Zr3VP4 (P3m1)

Zr3VP4 was built from Hf3TiP4 (P3m1) by replacing Ti by V, then replacing Hf by Zr.

How was it computed?
The geometry is from PBEsol (our DFT code, 420 eV cutoff) under symmetry constraints. Values from the hybrid HSE06 (our DFT code) and the machine-learned potential PET-OMat-S follow a separate relaxation.

Computing times, on virtual CPUs of a shared AMD EPYC server
Method | k-points | One run
PBEsol (our DFT code) | 12×12×3 | 33 s on 1 CPU
r2SCAN (our DFT code) | 12×12×3 | 33 s on 1 CPU
HSE06 (our DFT code) | 10×10×3 | 63 s on 4 CPUs
HISS (our DFT code) | 10×10×3 | 72 s on 4 CPUs
RPA@r2SCAN (VASP) | n/a | not given
PET-OMat-S | n/a | under 1 s on 1 CPU
PBEsol+DMFT (w2dynamics) | 12×12×4 | not given
One run is the wall time to compute the 8-atom cell from scratch, at fixed geometry with those k-points, plus any analysis of its bands, orbitals and charges, which differs between methods. The RPA's time for a cell covers about twenty starts of its program, on the primitive cell and several k-meshes, which count as one run. DMFT's k-points and times are for primitive cells, which can have fewer atoms, and one run covers its bands and all the iterations of its loop.

The formation energy's elemental references include orthorhombic P. HSE06 tends to make a metal's bands too wide and its moments too large, so a GGA is often nearer to measurement. The density of states is a broadened average over interpolated bands, and can be 20% or more from the value at the Fermi level itself.

Where are the atoms?
The crystal is trigonal (P3m1). Its primitive cell in POSCAR format:
Zr3VP4
1.0
3.6007 0 0
-1.8003 3.1183 0
0 0 12.0329
P V Zr
4 1 3
Direct
0 0 0.6583
0.3333 0.6667 0.1325
0.6667 0.3333 0.3957
0.6667 0.3333 0.8688
0.3333 0.6667 0.7788
0 0 0.9926
0 0 0.2732
0.3333 0.6667 0.5186

What is known of its stability?
At 0 K, PBEsol finds no imaginary vibration at the zone centre, though PET-OMat-S finds it unstable, with imaginary vibration in a supercell of 32 atoms (down to 90i cm⁻¹). The RPA's numerical error is about 5 meV per atom in a crystal with a clear gap and 15 in one without, or at times three times that, so it doesn't resolve smaller differences. In RPA@r2SCAN (VASP), at the PBEsol geometry and so with some strain energy, this crystal's formation energy from the elements is −1.269 eV/atom.

What does the calculation predict?
Property | PBEsol | HSE06 | PET-OMat-S
Formation energy (eV/atom) | −1.275 | −1.329 | −1.203
Volume per atom (Å³) | 16.89 | 17.09 | 17.47
Bulk modulus (GPa) | 152 | 152 | 138
Density of states at E_F (states/eV per atom) | 0.60 | 0.37 | n/a
Shear modulus (GPa) | 89 | 93 | 79
Debye temperature from elasticity (K) | 518 | 530 | 491

It has no band gap in PBEsol, and the states at the Fermi level are mainly V d and Zr d. It has none in HSE06 or HISS either. r2SCAN-L in the program VASP has no result, as it failed a test of convergence. Dynamical mean-field theory (PBEsol+DMFT in w2dynamics; U = 4.9 eV and J = 0.64 eV on V d; a static U of 2 eV on P p) describes the paramagnet at 600 K. Such results depend on U and J, and some true Mott insulators stay metals. The paramagnet is a metal whose quasiparticles are damped, so its mass enhancement is rough. It has a mass enhancement of 1.5 and unscreened d moments of up to 0.8 μB.